Relaxed structures: InGa2As3

In InGa2As3, one Ga atom in 8 (site 1 of 2) was replaced by Si, Zn or Ge. All runs used one cell of 24 atoms, in which the atoms and the lattice relaxed.

InGa2As3 (P21), relaxed in PBEsol (GPAW):
{"group": "P2_1", "cell": {"a": 4.093, "b": 6.751, "c": 10.9, "beta": 100.8}, "sites": [["As", "2a", 0.1045, 0.8685, 0.2094], ["As", "2a", 0.2152, 0.3857, 0.4299], ["As", "2a", 0.4447, 0.8686, 0.8899], ["Ga", "2a", 0.1064, 0.5007, 0.2125], ["Ga", "2a", 0.4474, 0.4977, 0.8945], ["In", "2a", 0.2199, 0.0007, 0.44]]}

Si substituting for Ga (site 1 of 2) in InGa2As3 (P21), 1 in 8, relaxed in PBEsol (GPAW):
24
Lattice="-4.1602 0.0106 6.6792 -4.1599 -0.0091 -6.679 -2.078 -10.6216 -0.0156" pbc="T T T"
As -6.249 -8.457 -5.841
Ga -6.242 -8.388 -3.366
In -4.155 -4.702 -3.293
Ga -6.264 -1.132 -3.281
As -6.26 -6.048 -2.625
As -8.314 -9.44 -2.485
As -4.161 -9.435 -2.494
As -4.158 -2.212 -2.402
Ga -8.292 -9.491 0.012
Ga -4.184 -9.507 -0.001
In -6.266 -5.907 -0.028
In -2.056 -5.944 -0.009
Ga -8.324 -2.255 0
Si -4.159 -2.213 0.025
As -4.156 -4.507 0.681
As -8.325 -4.571 0.788
As -6.226 -8.388 0.855
As -6.215 -1.223 0.856
As -2.108 -1.226 0.863
Ga -6.233 -8.368 3.333
In -4.16 -4.658 3.294
Ga -6.216 -1.119 3.389
As -6.215 -6.033 4.07
As -4.162 -2.221 4.215

Zn substituting for Ga (site 1 of 2) in InGa2As3 (P21), 1 in 8, relaxed in PBEsol (GPAW):
24
Lattice="-4.0649 -0.0003 6.7552 -4.0655 0.0009 -6.7556 -2.0318 -10.6781 0.0009" pbc="T T T"
As -6.095 -8.434 -5.851
Ga -6.094 -8.409 -3.368
In -4.065 -4.656 -3.417
Ga -6.065 -1.142 -3.399
As -6.083 -6.082 -2.59
As -8.13 -9.516 -2.479
As -4.063 -9.52 -2.475
As -4.065 -2.234 -2.456
Ga -8.14 -9.577 0.026
Ga -4.054 -9.577 0.032
In -6.065 -5.991 0.011
In -2.067 -5.978 0.006
Zn -4.065 -2.251 -0.029
Ga -8.13 -2.224 -0.005
As -8.128 -4.581 0.742
As -4.069 -4.541 0.782
As -6.1 -8.456 0.897
As -6.068 -1.196 0.878
As -2.062 -1.198 0.878
Ga -6.098 -8.415 3.378
In -4.065 -4.695 3.366
Ga -6.128 -1.144 3.356
As -6.113 -6.087 4.161
As -4.064 -2.223 4.263

Ge substituting for Ga (site 1 of 2) in InGa2As3 (P21), 1 in 8, relaxed in PBEsol (GPAW):
24
Lattice="-4.1243 -0.0021 6.7176 -4.1547 -0.0189 -6.7361 -2.0972 -10.7034 -0.018" pbc="T T T"
As -6.247 -8.484 -5.878
Ga -6.243 -8.446 -3.397
In -4.157 -4.748 -3.369
Ga -6.205 -1.132 -3.334
As -6.242 -6.108 -2.644
As -8.307 -9.525 -2.51
As -4.174 -9.517 -2.509
As -4.154 -2.263 -2.485
Ga -8.299 -9.585 -0.01
Ga -4.152 -9.57 -0.009
In -6.25 -6.02 -0.045
In -2.073 -5.981 -0.017
Ga -8.274 -2.316 -0.05
Ge -4.137 -2.255 0.034
As -8.292 -4.631 0.745
As -4.181 -4.628 0.726
As -6.227 -8.494 0.855
As -6.271 -1.204 0.88
As -2.007 -1.183 0.892
Ga -6.223 -8.441 3.338
In -4.151 -4.712 3.337
Ga -6.204 -1.136 3.399
As -6.206 -6.103 4.098
As -4.125 -2.237 4.213
